Relaxed structures: MoS2

In a sheet of MoS2, one Mo atom in 12 was replaced by Fe or W. All runs used one cell of 36 atoms, in which the atoms and the in-plane lattice relaxed.

W substituting for Mo in a sheet of MoS2, 1 in 12, relaxed in PBEsol (Quantum ESPRESSO):
36
Lattice="9.4254 5.4418 0 -9.4254 5.4418 0 0 0 16.1278" pbc="T T F"
S -3.146 1.816 6.505
S 0 1.814 6.504
S 3.146 1.816 6.505
S -7.855 4.535 6.504
S -4.714 4.537 6.505
S -1.572 4.533 6.505
S 1.572 4.533 6.505
S 4.714 4.537 6.505
S 7.855 4.535 6.504
S -3.14 7.256 6.505
S 0 7.251 6.505
S 3.14 7.256 6.505
W 0 0 8.064
Mo -4.716 2.723 8.064
Mo -1.576 2.721 8.064
Mo 1.576 2.721 8.064
Mo 4.716 2.723 8.064
Mo -6.281 5.446 8.064
Mo -3.142 5.442 8.064
Mo 0 5.438 8.064
Mo 3.142 5.442 8.064
Mo 6.281 5.446 8.064
Mo -1.569 8.158 8.064
Mo 1.569 8.158 8.064
S -3.146 1.816 9.623
S 0 1.814 9.624
S 3.146 1.816 9.623
S -7.855 4.535 9.624
S -4.714 4.537 9.623
S -1.572 4.533 9.623
S 1.572 4.533 9.623
S 4.714 4.537 9.623
S 7.855 4.535 9.624
S -3.14 7.256 9.623
S 0 7.251 9.623
S 3.14 7.256 9.623
